Relaxed structures: LaMgNi2Ga2

Hydrostatic pressure was applied to LaMgNi2Ga2. The atoms and the lattice relaxed at each pressure.

LaMgNi2Ga2 (P-3m1), relaxed in AM05 (VASP):
{"group": "P-3m1", "cell": {"a": 4.191, "c": 6.932}, "sites": [["Ga", "2d", "1/3", "2/3", 0.2926], ["La", "1a", 0, 0, 0], ["Mg", "1b", 0, 0, 0.5], ["Ni", "2d", "1/3", "2/3", 0.6496]]}

LaMgNi2Ga2 (P-3m1), relaxed in r2SCAN+rVV10 (our DFT code):
{"group": "P-3m1", "cell": {"a": 4.187, "c": 7.034}, "sites": [["Ga", "2d", "1/3", "2/3", 0.2934], ["La", "1a", 0, 0, 0], ["Mg", "1b", 0, 0, 0.5], ["Ni", "2d", "1/3", "2/3", 0.6417]]}

LaMgNi2Ga2 (P-3m1), relaxed in MS-PBEl (VASP):
{"group": "P-3m1", "cell": {"a": 4.211, "c": 7.009}, "sites": [["Ga", "2d", "1/3", "2/3", 0.2921], ["La", "1a", 0, 0, 0], ["Mg", "1b", 0, 0, 0.5], ["Ni", "2d", "1/3", "2/3", 0.6459]]}

LaMgNi2Ga2 (P-3m1), relaxed in HSE06 (our DFT code):
{"group": "P-3m1", "cell": {"a": 4.213, "c": 7.083}, "sites": [["Ga", "2d", "1/3", "2/3", 0.2938], ["La", "1a", 0, 0, 0], ["Mg", "1b", 0, 0, 0.5], ["Ni", "2d", "1/3", "2/3", 0.6377]]}

LaMgNi2Ga2 (P-3m1), relaxed in HSEsol (our DFT code):
{"group": "P-3m1", "cell": {"a": 4.168, "c": 7.017}, "sites": [["Ga", "2d", "1/3", "2/3", 0.2935], ["La", "1a", 0, 0, 0], ["Mg", "1b", 0, 0, 0.5], ["Ni", "2d", "1/3", "2/3", 0.6371]]}

LaMgNi2Ga2 (P-3m1), relaxed in BLYP (SIESTA):
{"group": "P-3m1", "cell": {"a": 4.302, "c": 7.19}, "sites": [["Ga", "2d", "1/3", "2/3", 0.2898], ["La", "1a", 0, 0, 0], ["Mg", "1b", 0, 0, 0.5], ["Ni", "2d", "1/3", "2/3", 0.6484]]}

LaMgNi2Ga2 (P-3m1), at 3 GPa, relaxed in r2SCAN (our DFT code):
{"group": "P-3m1", "cell": {"a": 4.163, "c": 6.974}, "sites": [["Ga", "2d", "1/3", "2/3", 0.2927], ["La", "1a", 0, 0, 0], ["Mg", "1b", 0, 0, 0.5], ["Ni", "2d", "1/3", "2/3", 0.6431]]}

LaMgNi2Ga2 (P-3m1), at 3 GPa, relaxed in PBEsol (our DFT code):
{"group": "P-3m1", "cell": {"a": 4.151, "c": 6.845}, "sites": [["Ga", "2d", "1/3", "2/3", 0.2909], ["La", "1a", 0, 0, 0], ["Mg", "1b", 0, 0, 0.5], ["Ni", "2d", "1/3", "2/3", 0.6505]]}

LaMgNi2Ga2 (P-3m1), at 3 GPa, relaxed in AM05 (VASP):
{"group": "P-3m1", "cell": {"a": 4.154, "c": 6.838}, "sites": [["Ga", "2d", "1/3", "2/3", 0.291], ["La", "1a", 0, 0, 0], ["Mg", "1b", 0, 0, 0.5], ["Ni", "2d", "1/3", "2/3", 0.6509]]}

LaMgNi2Ga2 (P-3m1), at 3 GPa, relaxed in r2SCAN+rVV10 (our DFT code):
{"group": "P-3m1", "cell": {"a": 4.15, "c": 6.944}, "sites": [["Ga", "2d", "1/3", "2/3", 0.292], ["La", "1a", 0, 0, 0], ["Mg", "1b", 0, 0, 0.5], ["Ni", "2d", "1/3", "2/3", 0.6432]]}

LaMgNi2Ga2 (P-3m1), at 3 GPa, relaxed in HSE06 (our DFT code):
{"group": "P-3m1", "cell": {"a": 4.171, "c": 6.991}, "sites": [["Ga", "2d", "1/3", "2/3", 0.292], ["La", "1a", 0, 0, 0], ["Mg", "1b", 0, 0, 0.5], ["Ni", "2d", "1/3", "2/3", 0.639]]}

LaMgNi2Ga2 (P-3m1), at 3 GPa, relaxed in BLYP (SIESTA):
{"group": "P-3m1", "cell": {"a": 4.254, "c": 7.071}, "sites": [["Ga", "2d", "1/3", "2/3", 0.2896], ["La", "1a", 0, 0, 0], ["Mg", "1b", 0, 0, 0.5], ["Ni", "2d", "1/3", "2/3", 0.652]]}

LaMgNi2Ga2 (P-3m1), at 6 GPa, relaxed in r2SCAN (our DFT code):
{"group": "P-3m1", "cell": {"a": 4.129, "c": 6.891}, "sites": [["Ga", "2d", "1/3", "2/3", 0.2913], ["La", "1a", 0, 0, 0], ["Mg", "1b", 0, 0, 0.5], ["Ni", "2d", "1/3", "2/3", 0.6442]]}

LaMgNi2Ga2 (P-3m1), at 6 GPa, relaxed in PBEsol (our DFT code):
{"group": "P-3m1", "cell": {"a": 4.12, "c": 6.763}, "sites": [["Ga", "2d", "1/3", "2/3", 0.2895], ["La", "1a", 0, 0, 0], ["Mg", "1b", 0, 0, 0.5], ["Ni", "2d", "1/3", "2/3", 0.6513]]}

LaMgNi2Ga2 (P-3m1), at 6 GPa, relaxed in AM05 (VASP):
{"group": "P-3m1", "cell": {"a": 4.122, "c": 6.754}, "sites": [["Ga", "2d", "1/3", "2/3", 0.2895], ["La", "1a", 0, 0, 0], ["Mg", "1b", 0, 0, 0.5], ["Ni", "2d", "1/3", "2/3", 0.6518]]}

LaMgNi2Ga2 (P-3m1), at 6 GPa, relaxed in r2SCAN+rVV10 (our DFT code):
{"group": "P-3m1", "cell": {"a": 4.117, "c": 6.865}, "sites": [["Ga", "2d", "1/3", "2/3", 0.2908], ["La", "1a", 0, 0, 0], ["Mg", "1b", 0, 0, 0.5], ["Ni", "2d", "1/3", "2/3", 0.6444]]}

LaMgNi2Ga2 (P-3m1), at 6 GPa, relaxed in HSE06 (our DFT code):
{"group": "P-3m1", "cell": {"a": 4.135, "c": 6.912}, "sites": [["Ga", "2d", "1/3", "2/3", 0.2905], ["La", "1a", 0, 0, 0], ["Mg", "1b", 0, 0, 0.5], ["Ni", "2d", "1/3", "2/3", 0.6402]]}

LaMgNi2Ga2 (P-3m1), at 6 GPa, relaxed in BLYP (SIESTA):
{"group": "P-3m1", "cell": {"a": 4.216, "c": 6.981}, "sites": [["Ga", "2d", "1/3", "2/3", 0.2874], ["La", "1a", 0, 0, 0], ["Mg", "1b", 0, 0, 0.5], ["Ni", "2d", "1/3", "2/3", 0.6514]]}

LaMgNi2Ga2 (P-3m1), at 9 GPa, relaxed in r2SCAN (our DFT code):
{"group": "P-3m1", "cell": {"a": 4.099, "c": 6.818}, "sites": [["Ga", "2d", "1/3", "2/3", 0.2902], ["La", "1a", 0, 0, 0], ["Mg", "1b", 0, 0, 0.5], ["Ni", "2d", "1/3", "2/3", 0.6452]]}

LaMgNi2Ga2 (P-3m1), at 9 GPa, relaxed in PBEsol (our DFT code):
{"group": "P-3m1", "cell": {"a": 4.091, "c": 6.689}, "sites": [["Ga", "2d", "1/3", "2/3", 0.2881], ["La", "1a", 0, 0, 0], ["Mg", "1b", 0, 0, 0.5], ["Ni", "2d", "1/3", "2/3", 0.6518]]}

LaMgNi2Ga2 (P-3m1), at 9 GPa, relaxed in AM05 (VASP):
{"group": "P-3m1", "cell": {"a": 4.093, "c": 6.679}, "sites": [["Ga", "2d", "1/3", "2/3", 0.2881], ["La", "1a", 0, 0, 0], ["Mg", "1b", 0, 0, 0.5], ["Ni", "2d", "1/3", "2/3", 0.6525]]}

LaMgNi2Ga2 (P-3m1), at 9 GPa, relaxed in r2SCAN+rVV10 (our DFT code):
{"group": "P-3m1", "cell": {"a": 4.088, "c": 6.793}, "sites": [["Ga", "2d", "1/3", "2/3", 0.2894], ["La", "1a", 0, 0, 0], ["Mg", "1b", 0, 0, 0.5], ["Ni", "2d", "1/3", "2/3", 0.645]]}

LaMgNi2Ga2 (P-3m1), at 9 GPa, relaxed in MS-PBEl (VASP):
{"group": "P-3m1", "cell": {"a": 4.111, "c": 6.753}, "sites": [["Ga", "2d", "1/3", "2/3", 0.2902], ["La", "1a", 0, 0, 0], ["Mg", "1b", 0, 0, 0.5], ["Ni", "2d", "1/3", "2/3", 0.6512]]}

LaMgNi2Ga2 (P-3m1), at 9 GPa, relaxed in HSE06 (our DFT code):
{"group": "P-3m1", "cell": {"a": 4.102, "c": 6.839}, "sites": [["Ga", "2d", "1/3", "2/3", 0.2888], ["La", "1a", 0, 0, 0], ["Mg", "1b", 0, 0, 0.5], ["Ni", "2d", "1/3", "2/3", 0.6407]]}

LaMgNi2Ga2 (P-3m1), at 9 GPa, relaxed in HSEsol (our DFT code):
{"group": "P-3m1", "cell": {"a": 4.066, "c": 6.787}, "sites": [["Ga", "2d", "1/3", "2/3", 0.2887], ["La", "1a", 0, 0, 0], ["Mg", "1b", 0, 0, 0.5], ["Ni", "2d", "1/3", "2/3", 0.6399]]}

LaMgNi2Ga2 (P-3m1), at 9 GPa, relaxed in BLYP (SIESTA):
{"group": "P-3m1", "cell": {"a": 4.185, "c": 6.888}, "sites": [["Ga", "2d", "1/3", "2/3", 0.2868], ["La", "1a", 0, 0, 0], ["Mg", "1b", 0, 0, 0.5], ["Ni", "2d", "1/3", "2/3", 0.6538]]}
